Relaxed structures: CoC4N2H4Cl2

One point defect at a time was put into a sheet of CoC4N2H4Cl2: C vacancy; N-on-C antisite; C-on-Cl antisite. The perfect cell has 26 atoms. Its lattice was held, and the atoms relaxed.

A neutral C vacancy in a sheet of CoC4N2H4Cl2, 26-atom cell, spin-polarized, relaxed in r2SCAN:
25
Lattice="-7.0743 0 0 3.5372 -7.0136 0 0 0 17.1696" pbc="T T F"
H 0 -4.826 6.401
H -3.537 -4.835 6.512
H -3.537 -2.319 6.485
Cl -5.327 -0.022 6.927
Cl -1.747 -0.022 6.927
H 0 -3.099 7.161
C 0 -4.183 7.272
C -3.537 -4.26 7.427
C -3.537 -2.87 7.415
N 0 -4.75 8.443
Co 0 -6.967 8.523
N -3.537 -2.153 8.544
N -3.537 -4.95 8.575
Co 0 -0.007 8.633
N 0 -1.731 8.811
C 0 -4.024 9.591
C -3.537 -4.233 9.706
C -3.537 -2.845 9.686
C 0 -2.607 9.748
Cl -1.757 -6.888 10.226
Cl 1.757 -6.888 10.226
H 0 -4.609 10.5
H -3.537 -4.782 10.636
H -3.537 -2.275 10.606
H 0 -2.262 10.786

A neutral C vacancy in a sheet of CoC4N2H4Cl2, 26-atom cell, spin-polarized, relaxed in PBEsol (doubtful):
25
Lattice="-7.0598 0 0 3.5299 -6.5659 0 0 0 17.1696" pbc="T T F"
H 0 -4.632 6.381
H -3.53 -4.501 6.493
H -3.53 -1.978 6.472
Cl -5.27 -0.008 6.999
Cl -1.79 -0.008 6.999
C 0 -4.02 7.283
H 0 -2.915 7.263
C -3.53 -3.921 7.418
C -3.53 -2.54 7.405
N 0 -4.622 8.442
Co 0 -6.525 8.52
N -3.53 -1.832 8.549
Co 3.53 -6.565 8.625
N -3.53 -4.607 8.57
N 0 -1.718 8.748
C 0 -3.934 9.624
C -3.53 -3.9 9.709
C -3.53 -2.52 9.702
C 0 -2.538 9.75
Cl -1.716 -6.476 10.115
Cl 1.716 -6.476 10.115
H 0 -4.54 10.527
H -3.53 -4.462 10.644
H -3.53 -1.943 10.627
H 0 -2.15 10.786

A neutral C vacancy in a sheet of CoC4N2H4Cl2, 26-atom cell, spin-polarized, relaxed in r2SCAN+rVV10:
25
Lattice="-6.9916 0 0 3.4958 -6.9895 0 0 0 17.1696" pbc="T T F"
H 0 -4.81 6.4
H -3.496 -4.82 6.51
H -3.496 -2.302 6.484
Cl -5.267 -0.023 6.919
Cl -1.724 -0.023 6.919
H 0 -3.083 7.167
C 0 -4.169 7.273
C -3.496 -4.245 7.425
C -3.496 -2.855 7.414
N 0 -4.74 8.443
Co 0 -6.943 8.522
N -3.496 -2.138 8.543
N -3.496 -4.934 8.574
Co 0 -0.007 8.63
N 0 -1.728 8.81
C 0 -4.018 9.594
C -3.496 -4.217 9.706
C -3.496 -2.829 9.686
C 0 -2.602 9.75
Cl -1.736 -6.865 10.232
Cl 1.736 -6.865 10.232
H 0 -4.606 10.502
H -3.496 -4.768 10.635
H -3.496 -2.258 10.606
H 0 -2.254 10.789

A neutral C vacancy in a sheet of CoC4N2H4Cl2, 26-atom cell, spin-polarized, relaxed in HSE06:
25
Lattice="-7.2506 0 0 3.6253 -7.075 0 0 0 17.1696" pbc="T T F"
H 0 -4.848 6.404
H -3.625 -4.887 6.516
H -3.625 -2.374 6.49
Cl -5.458 -0.023 6.94
Cl -1.793 -0.023 6.94
H 0 -3.118 7.146
C 0 -4.2 7.273
C -3.625 -4.313 7.432
C -3.625 -2.925 7.421
N 0 -4.758 8.439
Co 0 -7.021 8.524
N -3.625 -2.215 8.545
Co -3.625 -7.054 8.63
N -3.625 -4.996 8.575
N 0 -1.729 8.832
C 0 -4.032 9.584
C -3.625 -4.286 9.702
C -3.625 -2.9 9.683
C 0 -2.614 9.747
Cl -1.802 -6.941 10.215
Cl 1.802 -6.941 10.215
H 0 -4.618 10.492
H -3.625 -4.836 10.631
H -3.625 -2.331 10.603
H 0 -2.273 10.787

A neutral N-on-C antisite in a sheet of CoC4N2H4Cl2, 26-atom cell, spin-polarized, relaxed in PBEsol (doubtful):
26
Lattice="-7.0598 0 0 3.5299 -6.5659 0 0 0 17.1696" pbc="T T F"
H -3.53 -4.55 6.486
H 0 -4.435 6.504
H -3.53 -2.035 6.479
H 0 -2.046 6.652
Cl -5.311 -0.028 6.947
Cl -1.749 -0.028 6.947
C -3.53 -3.979 7.415
C -3.53 -2.6 7.411
C 0 -3.949 7.483
N 0 -2.614 7.504
Co -3.53 -6.564 8.575
N -3.53 -4.688 8.564
N 0 -4.685 8.574
N -3.53 -1.884 8.558
Co -3.53 -0.017 8.551
N 0 -1.858 8.652
C -3.53 -3.974 9.708
C -3.53 -2.593 9.705
C 0 -3.97 9.774
C 0 -2.606 9.78
Cl -1.754 -6.551 10.13
Cl 1.754 -6.551 10.13
H -3.53 -4.536 10.642
H -3.53 -2.025 10.636
H 0 -4.556 10.69
H 0 -2.035 10.708

A neutral N-on-C antisite in a sheet of CoC4N2H4Cl2, 26-atom cell, spin-polarized, relaxed in r2SCAN+rVV10:
26
Lattice="-6.9916 0 0 3.4958 -6.9895 0 0 0 17.1696" pbc="T T F"
H -3.496 -4.755 6.498
H 0 -4.635 6.505
H -3.496 -2.229 6.505
H 0 -2.263 6.656
Cl -5.261 -0.007 6.846
Cl -1.731 -0.007 6.846
C -3.496 -4.185 7.418
C -3.496 -2.803 7.423
C 0 -4.159 7.479
N 0 -2.822 7.501
Co -3.496 -6.98 8.584
N -3.496 -4.887 8.559
N 0 -4.893 8.558
N -3.496 -2.106 8.569
Co -3.496 -0.007 8.558
N 0 -2.071 8.654
C -3.496 -4.193 9.702
C -3.496 -2.807 9.706
C 0 -4.186 9.759
C 0 -2.82 9.77
Cl -5.238 -0.02 10.253
Cl -1.754 -0.02 10.253
H -3.496 -4.763 10.621
H -3.496 -2.241 10.628
H 0 -4.775 10.662
H 0 -2.251 10.69

A neutral N-on-C antisite in a sheet of CoC4N2H4Cl2, 26-atom cell, spin-polarized, relaxed in HSE06 (doubtful):
26
Lattice="-7.2506 0 0 3.6253 -7.075 0 0 0 17.1696" pbc="T T F"
H -3.625 -4.818 6.501
H 0 -4.671 6.525
H -3.625 -2.291 6.488
H 0 -2.307 6.671
Cl -5.456 -0.066 6.862
Cl -1.795 -0.066 6.862
C -3.625 -4.241 7.416
C -3.625 -2.858 7.409
C 0 -4.195 7.499
N 0 -2.861 7.517
N -3.625 -2.162 8.544
N -3.625 -4.925 8.557
N 0 -4.922 8.574
Co -3.625 -0.004 8.557
Co 0 -0.019 8.59
N 0 -2.117 8.657
C -3.625 -4.231 9.689
C -3.625 -2.845 9.682
C 0 -4.22 9.766
C 0 -2.855 9.775
Cl -1.802 -7.034 10.243
Cl 1.802 -7.034 10.243
H -3.625 -4.795 10.612
H -3.625 -2.273 10.6
H 0 -4.805 10.671
H 0 -2.285 10.693

A neutral C-on-Cl antisite in a sheet of CoC4N2H4Cl2, 26-atom cell, spin-polarized, relaxed in r2SCAN:
26
Lattice="-7.0743 0 0 3.5372 -7.0136 0 0 0 17.1696" pbc="T T F"
H -3.474 -4.768 6.564
H -0.063 -4.768 6.564
H -3.6 -2.246 6.564
H 0.063 -2.246 6.564
Cl -5.306 0 6.679
Cl -1.769 0 7.104
C -3.503 -4.201 7.485
C -0.035 -4.201 7.485
C -3.572 -2.812 7.485
C 0.035 -2.812 7.485
N -3.466 -4.905 8.624
N -0.071 -4.905 8.624
N -3.608 -2.109 8.624
N 0.071 -2.109 8.624
Co -6.887 0 8.636
Co -3.725 0 8.636
C -5.306 0 9.312
C -3.502 -4.2 9.762
C -0.035 -4.2 9.762
C -3.572 -2.814 9.762
C 0.035 -2.814 9.762
Cl -1.769 0 10.362
H -3.489 -4.766 10.684
H -0.049 -4.766 10.684
H -3.586 -2.248 10.684
H 0.049 -2.248 10.684

A neutral C-on-Cl antisite in a sheet of CoC4N2H4Cl2, 26-atom cell, spin-polarized, relaxed in PBEsol:
26
Lattice="-7.0598 0 0 3.5299 -6.5659 0 0 0 17.1696" pbc="T T F"
H -3.41 -4.555 6.549
H -0.119 -4.555 6.549
H -3.649 -2.011 6.549
H 0.119 -2.011 6.549
Cl -5.295 0 6.602
Cl -1.765 0 7.162
C -3.467 -3.971 7.47
C -0.062 -3.971 7.47
C -3.592 -2.595 7.47
C 0.062 -2.595 7.47
N -3.396 -4.653 8.622
N -0.134 -4.653 8.622
N -3.664 -1.913 8.622
N 0.134 -1.913 8.622
Co -6.856 0 8.636
Co -3.734 0 8.636
C -5.295 0 9.371
C -3.458 -3.969 9.775
C -0.072 -3.969 9.775
C -3.602 -2.597 9.775
C 0.072 -2.597 9.775
Cl -1.765 0 10.346
H -3.412 -4.552 10.697
H -0.118 -4.552 10.697
H -3.647 -2.014 10.697
H 0.118 -2.014 10.697

A neutral C-on-Cl antisite in a sheet of CoC4N2H4Cl2, 26-atom cell, spin-polarized, relaxed in r2SCAN+rVV10:
26
Lattice="-6.9916 0 0 3.4958 -6.9895 0 0 0 17.1696" pbc="T T F"
H -3.436 -4.757 6.563
H -0.06 -4.757 6.563
H -3.556 -2.232 6.563
H 0.06 -2.232 6.563
Cl -5.244 0 6.68
Cl -1.748 0 7.095
C -3.463 -4.189 7.484
C -0.033 -4.189 7.484
C -3.529 -2.8 7.484
C 0.033 -2.8 7.484
N -3.427 -4.892 8.623
N -0.069 -4.892 8.623
N -3.565 -2.097 8.623
N 0.069 -2.097 8.623
Co -6.814 0 8.637
Co -3.674 0 8.637
C -5.244 0 9.333
C -3.461 -4.188 9.762
C -0.034 -4.188 9.762
C -3.53 -2.802 9.762
C 0.034 -2.802 9.762
Cl -1.748 0 10.356
H -3.447 -4.755 10.684
H -0.049 -4.755 10.684
H -3.544 -2.235 10.684
H 0.049 -2.235 10.684
